Computed properties of AgCu5Al2 (R-3m)

The starting structure is that of Cu3Al (Fm-3m), with 1/6 of the Cu replaced by Ag in one ordered arrangement.

How was it computed?
GPAW relaxed the cell in PBEsol, with GPAW's PBE PAW data sets, plane waves to 600 eV, Gaussian smearing of 0.1 eV. A copy was also relaxed with the machine-learned potential PET-OMat-S and BLYP (VASP).

Computing times, on virtual CPUs of a shared server
Method | k-points | One run
PBEsol (GPAW) | 11×11×11 | 4 min on 8 CPUs
BLYP (VASP) | 11×11×11 | not given
revTPSS (VASP) | 11×11×11 | not given
PET-OMat-S | n/a | under 1 s on 1 CPU
One run is the wall time to compute the 8-atom cell from scratch, at fixed geometry with those k-points, plus any analysis of its bands, orbitals and charges, which differs between methods.

The density of states is a broadened average over interpolated bands, and can be 20% or more from the value at the Fermi level itself.

What does the calculation predict?
Method | Formation energy (eV/atom) | Volume per atom (Å³) | Bulk modulus (GPa) | Density of states at E_F (states/eV per atom)
PBEsol | −0.132 | 12.84 | n/a | 0.27
PET-OMat-S | −0.119 | 13.22 | 125 | n/a
BLYP | −0.095 | 14.15 | n/a | 0.28

It has no band gap in PBEsol.

What is known of its stability?
At 0 K, PET-OMat-S finds it unstable, with imaginary vibration in a supercell of 32 atoms (down to 45i cm⁻¹).

Where are the atoms?
The crystal is trigonal (R-3m). Its primitive cell in extended XYZ format, in Å:
8
Lattice="4.1648 0 0 -2.0824 -3.6068 0 0 2.4046 -6.8371" pbc="T T T"
Al 2.082 -1.202 -1.697
Al 0 0 -5.14
Cu 0 0 0
Cu 0 -2.405 -0.787
Cu 2.082 1.202 -6.05
Cu 2.082 -1.202 -4.373
Cu 0 0 -2.464
Ag 2.082 1.202 -3.419